Relaxed structures: SrSc2SnO6

Hydrostatic pressure was applied to SrSc2SnO6. The atoms and the lattice relaxed at each pressure.

SrSc2SnO6 (R32), at 4 GPa, relaxed in PBE (VASP):
{"group": "R32", "cell": {"a": 5.641, "c": 14.042}, "sites": [["O", "9d", 0, 0.4218, 0], ["O", "9e", 0, 0.6455, 0.5], ["Sc", "6c", 0, 0, 0.2556], ["Sn", "3b", 0, 0, 0.5], ["Sr", "3a", 0, 0, 0]]}

SrSc2SnO6 (R32), at 8 GPa, relaxed in PBE (VASP):
{"group": "R32", "cell": {"a": 5.605, "c": 13.82}, "sites": [["O", "9d", 0, 0.4214, 0], ["O", "9e", 0, 0.6442, 0.5], ["Sc", "6c", 0, 0, 0.2547], ["Sn", "3b", 0, 0, 0.5], ["Sr", "3a", 0, 0, 0]]}

SrSc2SnO6 (R32), at 12 GPa, relaxed in PBE (VASP):
{"group": "R32", "cell": {"a": 5.574, "c": 13.627}, "sites": [["O", "9d", 0, 0.421, 0], ["O", "9e", 0, 0.6432, 0.5], ["Sc", "6c", 0, 0, 0.2539], ["Sn", "3b", 0, 0, 0.5], ["Sr", "3a", 0, 0, 0]]}
